Relaxed structures: GaAl3N4

One point defect at a time was put into strained GaAl3N4: Al vacancy (site 1 of 3); N interstitial. The perfect cell has 32 atoms. Its lattice was held, and the atoms relaxed.

GaAl3N4 (P3m1), under +3% of biaxial strain in the (0001) plane, relaxed in PBEsol (VASP):
{"group": "P3m1", "cell": {"a": 3.224, "c": 9.903}, "sites": [["Al", "1a", 0, 0, 0.2559], ["Al", "1a", 0, 0, 0.7489], ["Al", "1c", "2/3", "1/3", 0.5023], ["Ga", "1c", "2/3", "1/3", 0.0017], ["N", "1a", 0, 0, 0.0629], ["N", "1a", 0, 0, 0.5563], ["N", "1c", "2/3", "1/3", 0.3099], ["N", "1c", "2/3", "1/3", 0.8022]]}

A neutral Al vacancy (site 1 of 3) in GaAl3N4 (P3m1), under +3% of biaxial strain in the (0001) plane, 32-atom cell, spin-polarized, relaxed in PBEsol (VASP):
{"group": "P3m1", "cell": {"a": 6.447, "c": 9.903}, "sites": [["Al", "1b", "1/3", "2/3", 0.7411], ["Al", "1c", "2/3", "1/3", 0.4994], ["Al", "3d", 0.1665, 0.333, 0.4954], ["Al", "3d", 0.3338, 0.1669, 0.743], ["Al", "3d", 0.3388, 0.1694, 0.2539], ["Ga", "1c", "2/3", "1/3", 0.9965], ["Ga", "3d", 0.1668, 0.3337, 0.9989], ["N", "1b", "1/3", "2/3", 0.4641], ["N", "1b", "1/3", "2/3", 0.937], ["N", "1c", "2/3", "1/3", 0.1976], ["N", "1c", "2/3", "1/3", 0.6903], ["N", "3d", 0.1459, 0.2918, 0.1923], ["N", "3d", 0.1661, 0.3322, 0.6903], ["N", "3d", 0.3343, 0.1671, 0.935], ["N", "3d", 0.335, 0.1675, 0.4454]]}

A neutral N interstitial in GaAl3N4 (P3m1), under +3% of biaxial strain in the (0001) plane, 32-atom cell, spin-polarized, relaxed in PBEsol (VASP):
33
Lattice="-3.2237 5.5836 0 -3.2237 -5.5836 0 0 0 9.9033" pbc="T T T"
N -2.731 2.207 1.61
N -3.179 -3.694 1.938
N -4.8 -0.887 1.92
N -1.571 -0.887 1.923
Al -3.194 -1.828 2.464
Al -1.534 0.953 2.52
Al -3.173 3.85 2.466
Al -5.054 0.82 2.633
N -3.428 1.556 2.612
N -3.197 -1.849 4.367
N -1.521 0.925 4.424
N -3.194 3.737 4.358
N -4.922 0.869 4.517
Al -3.224 1.823 4.767
Al -1.58 -0.928 4.911
Al -3.213 -3.693 4.979
Al -4.813 -0.962 4.96
N -4.791 -0.932 6.838
N -1.592 -0.921 6.799
N -3.196 1.88 6.753
N -3.197 -3.677 6.854
Al -1.582 0.949 7.285
Al -4.803 0.952 7.293
Al -3.197 3.744 7.29
Al -3.188 -1.838 7.38
N -4.784 0.98 9.232
N -1.55 0.954 9.19
N -3.185 3.815 9.181
N -3.186 -1.825 9.29
Ga -3.16 1.938 9.648
Ga -4.8 -0.875 9.844
Ga -1.569 -0.883 9.838
Ga -3.183 -3.699 9.857
